Crystal record: Fe2Ag3Ge (P63/mmc)

This crystal was built from Mn2Cu3Ge (P63/mmc) by replacing Mn by Fe, then replacing Cu by Ag.

Method
GPAW relaxed the cell in PBEsol, with GPAW's PBE PAW data sets, plane waves to 550 eV, Gaussian smearing of 0.1 eV. A copy was also relaxed with the machine-learned potential SevenNet-l3i5 and r2SCAN (VASP).

Computing times, on virtual CPUs of a shared Intel Xeon server
Method | k-points | One run
PBEsol (GPAW) | 8×8×5 | 2.2 min on 8 CPUs
r2SCAN (VASP) | 8×8×5 | not given
SevenNet-l3i5 | n/a | under 1 s on 1 CPU
PBEsol+DMFT (w2dynamics) | 8×8×4 | not given
One run is the wall time to compute the 12-atom cell from scratch, at fixed geometry with those k-points, plus any analysis of its bands, orbitals and charges, which differs between methods. DMFT's k-points and times are for primitive cells, which can have fewer atoms, and one run covers its bands and all the iterations of its loop.

A machine-learned potential finds that this structure, once disturbed, distorts and gains at least 269 meV per atom. The density of states is a broadened average over interpolated bands, and can be 20% or more from the value at the Fermi level itself. Bulk Fe2Ag3Ge was computed with parallel spins. At its relaxed geometry under PBEsol, one antiparallel start ends about 375 meV per magnetic atom higher, and no other order was tried.

Structure
{"space_group": "P63/mmc (No. 194)", "abc_angstrom": [5.379, 5.379, 7.716], "angles": [90, 90, 120], "sites": [["Fe", "4f", 0.3333, 0.6667, 0.0897], ["Ag", "6h", 0.3455, 0.1727, 0.25], ["Ge", "2a", 0, 0, 0]]}

Stability
At 0 K, SevenNet-l3i5 finds it unstable, with imaginary vibration at the zone centre (down to 73i cm⁻¹). In PBEsol it is unstable against its elements.

Properties
Property | PBEsol | SevenNet-l3i5 | r2SCAN
Formation energy (eV/atom) | 0.537 | 0.533 | 0.558
Spin moment per atom (μB) | 0.99 | n/a | 1.05
Volume per atom (Å³) | 16.11 | 16.93 | 16.66
Bulk modulus (GPa) | n/a | 70 | n/a
Density of states within 0.4 eV of E_F (states/eV per atom) | 0.77 | n/a | 0.66

It has no band gap in PBEsol, and the states at the Fermi level are mainly Fe d. r2SCAN-L in the program VASP has no result, as it failed a test of convergence. Dynamical mean-field theory (PBEsol+DMFT in w2dynamics; U = 6.6 eV and J = 0.82 eV on Fe d) describes the paramagnet at 600 K. Such results depend on U and J. The paramagnet is a bad metal, in which d electrons of Fe scatter too strongly to form quasiparticles, so it has no mass enhancement. It has unscreened d moments of up to 2.9 μB.